Relaxed structures: RhCu2

Films of RhCu2 with (0001) faces were cut to different thicknesses. Each has the bulk's composition, and bare surfaces. Indices refer to the conventional cell of the ordered crystal (P-3m1). On the cubic axes of the simpler crystal in which Cu and Rh aren't told apart, (0001) is of the type {111}. The in-plane lattice was held at the bulk's, and all atoms relaxed.

The (0001) surface of RhCu2 (P-3m1), 6.3 Å film, relaxed in r2SCAN (our DFT code):
3
Lattice="2.618 0 0 -1.309 2.2672 0 0 0 17.2681" pbc="T T F"
Cu 0 1.511 6.506
Rh 0 0 8.634
Cu 1.309 0.756 10.762

The (0001) surface of RhCu2 (P-3m1), 6.3 Å film, relaxed in PBEsol (VASP):
3
Lattice="2.6052 0 0 -1.3026 2.2562 0 0 0 17.2681" pbc="T T F"
Cu 0 1.504 6.511
Rh 0 0 8.634
Cu 1.303 0.752 10.757

The (0001) surface of RhCu2 (P-3m1), 12.5 Å film, relaxed in r2SCAN (our DFT code):
6
Lattice="2.618 0 0 -1.309 2.2672 0 0 0 23.532" pbc="T T F"
Cu 0 1.511 6.514
Rh 0 0 8.628
Cu 1.309 0.756 10.77
Cu 0 1.511 12.762
Rh 0 0 14.904
Cu 1.309 0.756 17.018

The (0001) surface of RhCu2 (P-3m1), 12.5 Å film, relaxed in PBEsol (VASP):
6
Lattice="2.6052 0 0 -1.3026 2.2562 0 0 0 23.532" pbc="T T F"
Cu 0 1.504 6.526
Rh 0 0 8.634
Cu 1.303 0.752 10.769
Cu 0 1.504 12.763
Rh 0 0 14.898
Cu 1.303 0.752 17.006

The (0001) surface of RhCu2 (P-3m1), 18.8 Å film, relaxed in r2SCAN (our DFT code):
9
Lattice="2.618 0 0 -1.309 2.2672 0 0 0 29.7959" pbc="T T F"
Cu 0 1.511 6.51
Rh 0 0 8.626
Cu 1.309 0.756 10.766
Cu 0 1.511 12.761
Rh 0 0 14.898
Cu 1.309 0.756 17.035
Cu 0 1.511 19.03
Rh 0 0 21.17
Cu 1.309 0.756 23.286

The (0001) surface of RhCu2 (P-3m1), 18.8 Å film, relaxed in PBEsol (VASP):
9
Lattice="2.6052 0 0 -1.3026 2.2562 0 0 0 29.7959" pbc="T T F"
Cu 0 1.504 6.523
Rh 0 0 8.634
Cu 1.303 0.752 10.769
Cu 0 1.504 12.767
Rh 0 0 14.898
Cu 1.303 0.752 17.029
Cu 0 1.504 19.027
Rh 0 0 21.162
Cu 1.303 0.752 23.273
